Crystal record: V2Co3Ni (C2)

This crystal was derived from VNi2 (Immm) by replacing 75% of the Ni by Co in an ordered pattern.

The geometry is from r2SCAN (VASP, 500 eV cutoff) under symmetry constraints. Values from PBEsol (VASP) and the machine-learned potential MACE-MPA-0 follow a separate relaxation.

Computing times, on virtual CPUs of a shared AMD EPYC server
Method | k-points | One run
r2SCAN (VASP) | 10×9×10 | 7.2 min on 16 CPUs
PBEsol (VASP) | 10×9×10 | 4.7 min on 6 CPUs
MACE-MPA-0 | n/a | under 1 s on 1 CPU
One run is the wall time to compute the 6-atom cell from scratch, at fixed geometry with those k-points, plus any analysis of its bands, orbitals and charges, which differs between methods.

r2SCAN tends to overstate a metal's moments. The density of states is a broadened average over interpolated bands, and can be 20% or more from the value at the Fermi level itself. Bulk V2Co3Ni was computed with parallel spins. At its relaxed geometry under PBEsol, one antiparallel start ends within 15 meV per magnetic atom, so the true order is left open. That test may not hold for r2SCAN, which finds much larger moments.

{"space_group": "C2 (No. 5)", "abc_angstrom": [4.318, 7.669, 4.318], "angles": [90, 107.52, 90], "sites": [["V", "2a", 0, 0.9963, 0], ["V", "2b", 0, 0.5058, 0.5], ["Co", "2b", 0, 0.831, 0.5], ["Co", "2a", 0, 0.3274, 0], ["Ni", "2a", 0, 0.6666, 0], ["Co", "2b", 0, 0.1729, 0.5]]}

Property | Method and value
Formation energy (eV/atom) | PBEsol gives −0.135, MACE-MPA-0 gives −0.097
Spin moment per atom (μB) | PBEsol gives 0.25
Volume per atom (Å³) | PBEsol gives 10.88, MACE-MPA-0 gives 11.34
Bulk modulus (GPa) | MACE-MPA-0 gives 213
Density of states within 0.4 eV of E_F (states/eV per atom) | PBEsol gives 1.35

At 0 K, MACE-MPA-0 finds no imaginary vibration in a supercell of 48 atoms. Its r2SCAN energy of mixing from VNi2 and VCo2 in the Immm structure is +16 meV/atom.